Relaxed structures from a DFT study of Bi on C's site in SiC (F-43m)

They can include metastable forms and reference structures, such as a clean host or a free molecule. Learned potentials proposed many of the starting structures, and made any amorphous part.

A periodic cell (BiC35Si36, charge +2, net moment 1 μB), relaxed in DD-RSH-CAM:
72
Lattice="0 -4.3567 8.7134 8.7134 0 4.3567 -4.3567 8.7134 0" pbc="T T T"
Bi 1.117 1.113 1.115
C -1.173 3.359 1.083
Si -2.241 4.419 2.188
Si 0.057 6.467 2.177
Si -0.308 2.453 2.439
Si 2.452 -0.303 2.453
C 3.339 1.087 3.329
C 1.099 3.327 3.31
C -1.089 5.443 3.282
C 3.266 5.44 3.264
C 1.099 7.613 3.267
C 1.086 -1.169 3.357
C -1.163 1.097 3.354
Si 2.149 6.483 4.344
Si 0 0.009 4.38
Si 4.416 0.001 4.405
Si 2.186 2.191 4.362
Si 6.508 2.196 4.365
Si -0.006 4.387 4.403
Si 4.352 4.357 4.357
Si -2.177 6.483 4.425
C 3.284 -1.088 5.449
C 1.087 1.126 5.415
C 3.275 3.272 5.445
C 1.114 5.438 5.446
C 5.409 5.474 5.446
C 5.471 1.105 5.473
C -1.094 3.271 5.455
C -3.278 5.415 5.479
C 3.217 7.592 5.461
Si -0.001 -2.17 6.509
Si 2.187 0.066 6.472
Si -0.002 2.185 6.533
Si 4.363 2.196 6.539
Si 2.189 4.348 6.541
Si -2.179 4.353 6.529
Si 0.061 6.539 6.495
Si 6.524 0.021 6.555
Si 4.347 6.525 6.552
C 1.086 -1.007 7.531
C -1.014 5.44 7.541
C 5.453 -1.083 7.621
C -1.092 1.092 7.616
C 3.279 1.097 7.611
C -3.266 3.22 7.595
C 1.093 3.259 7.617
C 5.438 3.282 7.637
C 3.259 5.445 7.632
Si 2.441 -1.911 8.402
Si 6.535 -2.172 8.708
Si 0.003 0.021 8.703
Si 4.4 0.04 8.698
Si -2.178 2.151 8.725
Si 2.182 2.171 8.698
Si 0.013 4.346 8.698
Si 4.344 4.358 8.721
Si 6.486 2.194 8.77
C 5.424 -3.263 9.773
C 7.615 -1.087 9.8
C 3.333 -1.042 9.798
C 1.123 1.057 9.788
C 5.441 1.089 9.822
C -1.008 3.178 9.801
C 3.256 3.261 9.8
Si 2.124 4.351 10.834
Si 4.377 -2.184 10.885
Si 2.19 -0.001 10.875
Si 6.536 -0.003 10.898
Si 4.333 2.132 10.854
C 7.56 -3.25 11.925
C 5.439 -1.084 11.979
Si 4.053 4.082 12.779

A periodic cell (BiC35Si36, charge +1), relaxed in DD-RSH-CAM:
72
Lattice="0 -4.3567 8.7134 8.7134 0 4.3567 -4.3567 8.7134 0" pbc="T T T"
Bi 1.089 1.088 1.09
C -1.165 3.354 1.088
Si -2.234 4.415 2.187
Si 0.046 6.473 2.177
Si 2.447 -0.267 2.446
Si -0.26 2.454 2.441
C -1.153 1.099 3.347
C 3.351 1.092 3.341
C 1.095 3.35 3.335
C -1.092 5.443 3.286
C 3.263 5.436 3.261
C 1.093 7.606 3.265
C 1.087 -1.162 3.351
Si -0.001 0.009 4.377
Si 4.42 0.003 4.404
Si 2.189 2.199 4.364
Si 6.52 2.19 4.357
Si -0.004 4.392 4.415
Si 4.353 4.363 4.355
Si -2.179 6.49 4.42
Si 2.147 6.48 4.353
C 3.286 -1.086 5.449
C 1.09 1.124 5.417
C 3.278 3.276 5.449
C 5.414 5.474 5.447
C 3.19 7.557 5.449
C 5.479 1.103 5.474
C -1.096 3.272 5.457
C -3.279 5.418 5.478
C 1.096 5.437 5.457
Si -0.009 -2.178 6.519
Si 6.538 0.011 6.547
Si 2.187 0.059 6.479
Si -0.003 2.185 6.531
Si 4.369 2.196 6.538
Si -2.188 4.346 6.537
Si 2.184 4.353 6.543
Si 0.054 6.539 6.504
Si 4.339 6.53 6.545
C 1.089 -1.011 7.538
C -1.025 5.443 7.548
C 5.457 -1.082 7.62
C -1.09 1.092 7.615
C 3.282 1.098 7.608
C -3.278 3.185 7.558
C 1.091 3.258 7.617
C 5.438 3.283 7.638
C 3.26 5.445 7.635
Si 2.44 -1.91 8.445
Si 6.531 -2.174 8.708
Si 0.001 0.018 8.703
Si 4.409 0.043 8.699
Si -2.186 2.159 8.712
Si 2.181 2.168 8.697
Si 0.006 4.349 8.696
Si 4.342 4.356 8.725
Si 6.495 2.192 8.763
C 5.416 -3.267 9.77
C 7.617 -1.088 9.801
C 3.348 -1.019 9.796
C 1.117 1.057 9.79
C 5.45 1.087 9.803
C -1.017 3.184 9.8
C 3.251 3.254 9.793
Si 2.122 4.35 10.835
Si 4.377 -2.175 10.884
Si 2.191 0.002 10.883
Si 6.536 0.001 10.892
Si 4.341 2.128 10.851
C 7.538 -3.267 11.903
C 5.445 -1.08 11.98
Si 4.085 4.095 12.805

A periodic cell (BiC35Si36, net moment 1 μB), relaxed in DD-RSH-CAM:
72
Lattice="0 -4.3567 8.7134 8.7134 0 4.3567 -4.3567 8.7134 0" pbc="T T T"
Bi 1.093 1.076 1.091
C -1.164 3.354 1.086
Si -2.23 4.411 2.19
Si 0.046 6.478 2.182
Si -0.262 2.459 2.443
Si 2.459 -0.28 2.459
C -1.149 1.098 3.348
C 3.349 1.096 3.342
C 1.098 3.351 3.333
C -1.092 5.444 3.283
C 3.264 5.436 3.262
C 1.092 7.61 3.264
C 1.083 -1.162 3.351
Si 2.147 6.486 4.347
Si 0 0.008 4.372
Si 4.416 0 4.401
Si 2.189 2.203 4.357
Si 6.525 2.192 4.356
Si -0.007 4.389 4.408
Si 4.35 4.359 4.352
Si -2.177 6.494 4.415
C 3.281 -1.085 5.449
C 1.09 1.126 5.418
C 3.277 3.275 5.45
C 5.412 5.475 5.447
C 5.481 1.103 5.476
C -1.095 3.272 5.458
C -3.278 5.416 5.478
C 1.094 5.439 5.456
C 3.19 7.556 5.451
Si -0.009 -2.176 6.524
Si 2.187 0.055 6.484
Si -0.005 2.189 6.536
Si 4.367 2.198 6.541
Si -2.186 4.342 6.543
Si 2.185 4.351 6.545
Si 0.05 6.545 6.506
Si 4.338 6.536 6.547
Si 6.544 0.009 6.552
C 1.084 -1.014 7.54
C -1.029 5.443 7.546
C 5.458 -1.082 7.619
C -1.09 1.091 7.617
C 3.279 1.1 7.61
C -3.277 3.184 7.559
C 1.089 3.261 7.618
C 5.439 3.281 7.636
C 3.26 5.444 7.634
Si 2.442 -1.905 8.44
Si 6.532 -2.17 8.706
Si 0 0.013 8.702
Si 4.406 0.041 8.695
Si -2.185 2.164 8.71
Si 2.181 2.174 8.695
Si -0.004 4.348 8.693
Si 4.341 4.353 8.719
Si 6.499 2.195 8.76
C 5.413 -3.266 9.768
C 7.619 -1.089 9.8
C 3.349 -1.019 9.796
C 1.12 1.058 9.79
C 5.451 1.086 9.803
C -1.017 3.183 9.797
C 3.253 3.256 9.792
Si 2.124 4.349 10.838
Si 4.372 -2.172 10.888
Si 2.195 -0.003 10.885
Si 6.539 -0.003 10.896
Si 4.34 2.132 10.854
C 7.54 -3.264 11.902
C 5.446 -1.083 11.981
Si 4.077 4.088 12.798

A periodic cell (BiC35Si36, charge -1), relaxed in DD-RSH-CAM:
72
Lattice="0 -4.3567 8.7134 8.7134 0 4.3567 -4.3567 8.7134 0" pbc="T T T"
Bi 1.095 1.072 1.09
C -1.162 3.353 1.083
Si -2.225 4.406 2.195
Si 0.041 6.485 2.188
Si -0.263 2.463 2.445
Si 2.477 -0.299 2.478
C 1.077 -1.161 3.349
C -1.148 1.098 3.348
C 3.348 1.102 3.342
C 1.102 3.349 3.332
C -1.091 5.442 3.283
C 3.264 5.435 3.262
C 1.093 7.61 3.264
Si 4.348 4.356 4.348
Si 2.151 6.491 4.342
Si -0.003 0.006 4.368
Si 4.41 -0.005 4.394
Si 2.191 2.207 4.354
Si 6.528 2.197 4.352
Si -0.009 4.383 4.402
Si -2.173 6.502 4.408
C 1.092 1.125 5.42
C 5.413 5.474 5.449
C 3.28 -1.085 5.452
C 5.482 1.102 5.475
C -1.094 3.271 5.46
C 3.276 3.276 5.452
C -3.276 5.418 5.477
C 1.092 5.441 5.454
C 3.192 7.555 5.455
Si -0.01 -2.172 6.528
Si 2.189 0.049 6.493
Si -0.006 2.192 6.539
Si 4.367 2.201 6.543
Si -2.184 4.341 6.547
Si 2.185 4.35 6.547
Si 0.047 6.55 6.51
Si 6.548 0.007 6.555
Si 4.336 6.539 6.551
C 1.08 -1.016 7.542
C -1.031 5.442 7.545
C 5.459 -1.081 7.618
C -1.09 1.09 7.617
C 3.279 1.103 7.609
C -3.274 3.185 7.559
C 1.089 3.261 7.619
C 5.438 3.28 7.636
C 3.26 5.442 7.634
Si 2.446 -1.9 8.435
Si 6.532 -2.167 8.703
Si -0.002 0.009 8.7
Si 4.402 0.038 8.691
Si -2.183 2.169 8.706
Si 2.182 2.178 8.692
Si -0.009 4.345 8.689
Si 4.34 4.351 8.716
Si 6.501 2.199 8.757
C 5.411 -3.266 9.769
C 7.618 -1.089 9.8
C 3.348 -1.019 9.796
C 1.119 1.06 9.792
C 5.449 1.088 9.801
C -1.018 3.182 9.792
C 3.253 3.256 9.79
Si 2.127 4.345 10.844
Si 4.369 -2.166 10.892
Si 2.197 -0.007 10.888
Si 6.541 -0.005 10.899
Si 4.337 2.137 10.858
C 7.541 -3.261 11.902
C 5.447 -1.083 11.981
Si 4.065 4.076 12.787

A periodic cell (BiC35Si36, charge +4, net moment 1 μB), relaxed in DD-RSH-CAM:
72
Lattice="0 -4.3567 8.7134 8.7134 0 4.3567 -4.3567 8.7134 0" pbc="T T T"
Bi 1.135 1.138 1.122
C -1.158 3.341 1.083
Si -2.245 4.414 2.194
Si 0.06 6.467 2.179
Si 2.489 -0.352 2.489
Si -0.362 2.45 2.486
C 1.073 -1.141 3.329
C 3.297 1.1 3.289
C 1.102 3.302 3.29
C -1.09 5.448 3.276
C 3.266 5.442 3.265
C 1.099 7.621 3.264
C -1.187 1.087 3.369
Si 2.144 6.475 4.331
Si -0.012 0.012 4.395
Si 4.413 -0.004 4.403
Si 2.178 2.188 4.378
Si 6.499 2.199 4.372
Si 4.351 4.348 4.357
Si -0.013 4.383 4.399
Si -2.171 6.483 4.425
C 3.281 -1.084 5.442
C 1.078 1.121 5.424
C 3.272 3.268 5.442
C 1.129 5.436 5.434
C 5.413 5.465 5.441
C 5.455 1.109 5.463
C -1.095 3.27 5.454
C -3.279 5.425 5.469
C 3.245 7.622 5.472
Si 0.007 -2.165 6.504
Si 2.191 0.069 6.477
Si -0.003 2.186 6.54
Si 4.355 2.198 6.54
Si 2.196 4.345 6.541
Si -2.167 4.365 6.516
Si 0.076 6.541 6.481
Si 4.35 6.51 6.547
Si 6.505 0.025 6.557
C 1.085 -1.022 7.549
C -0.99 5.437 7.527
C 5.451 -1.084 7.62
C -1.092 1.091 7.621
C 3.278 1.096 7.615
C -3.247 3.261 7.627
C 1.097 3.261 7.617
C 5.436 3.279 7.639
C 3.261 5.448 7.629
Si 2.491 -1.908 8.359
Si 6.543 -2.168 8.705
Si 0.003 0.024 8.706
Si 4.397 0.041 8.693
Si -2.177 2.138 8.727
Si 2.182 2.175 8.695
Si 0.035 4.353 8.693
Si 4.343 4.363 8.716
Si 6.469 2.196 8.783
C 5.439 -3.255 9.781
C 3.317 -1.056 9.807
C 7.615 -1.089 9.806
C 1.117 1.066 9.786
C 5.433 1.085 9.842
C -1.027 3.207 9.788
C 3.261 3.266 9.804
Si 4.318 2.125 10.847
Si 2.127 4.346 10.829
Si 4.39 -2.178 10.882
Si 2.182 0.002 10.871
Si 6.538 -0.007 10.907
C 7.603 -3.235 11.968
C 5.439 -1.088 11.982
Si 4.004 4.021 12.731

A periodic cell (BiC35Si36, charge +3, net moment 2 μB), relaxed in DD-RSH-CAM:
72
Lattice="0 -4.3567 8.7134 8.7134 0 4.3567 -4.3567 8.7134 0" pbc="T T T"
Bi 1.091 1.119 1.093
C -1.149 3.333 1.086
Si -2.238 4.409 2.191
Si 0.051 6.474 2.18
Si 2.487 -0.313 2.488
Si -0.315 2.45 2.489
C 1.076 -1.134 3.323
C 3.319 1.103 3.311
C 1.099 3.327 3.316
C -1.092 5.447 3.277
C 3.265 5.439 3.263
C 1.092 7.617 3.262
C -1.174 1.089 3.362
Si 2.144 6.478 4.339
Si -0.009 0.013 4.392
Si 4.418 -0.001 4.406
Si 2.181 2.195 4.378
Si 6.509 2.191 4.365
Si -0.01 4.39 4.41
Si 4.351 4.353 4.355
Si -2.172 6.487 4.42
C 3.281 -1.084 5.443
C 1.082 1.119 5.426
C 3.275 3.272 5.447
C 1.114 5.437 5.443
C 5.417 5.465 5.441
C 5.465 1.106 5.469
C -1.095 3.27 5.453
C -3.28 5.425 5.467
C 3.213 7.584 5.457
Si -0.001 -2.174 6.51
Si 2.191 0.061 6.482
Si -0.003 2.186 6.539
Si 4.36 2.196 6.54
Si 2.191 4.349 6.541
Si -2.177 4.355 6.521
Si 0.069 6.54 6.487
Si 4.343 6.516 6.54
Si 6.518 0.016 6.552
C -1.005 5.439 7.532
C 5.452 -1.084 7.62
C 1.086 -1.03 7.556
C -1.089 1.09 7.622
C 3.278 1.095 7.614
C -3.264 3.219 7.585
C 1.094 3.261 7.617
C 5.439 3.278 7.638
C 3.262 5.447 7.63
Si 2.489 -1.909 8.399
Si 6.539 -2.17 8.706
Si 0.004 0.02 8.709
Si 4.405 0.045 8.696
Si -2.185 2.146 8.716
Si 2.182 2.175 8.696
Si 0.025 4.357 8.69
Si 4.342 4.358 8.717
Si 6.478 2.193 8.777
C 5.43 -3.259 9.775
C 7.618 -1.089 9.805
C 3.334 -1.036 9.804
C 1.113 1.068 9.788
C 5.441 1.084 9.826
C -1.039 3.215 9.789
C 3.257 3.261 9.798
Si 4.33 2.127 10.848
Si 2.126 4.348 10.83
Si 4.389 -2.173 10.882
Si 2.185 0.005 10.878
Si 6.538 -0.004 10.901
C 7.569 -3.253 11.933
C 5.445 -1.086 11.983
Si 4.045 4.055 12.768
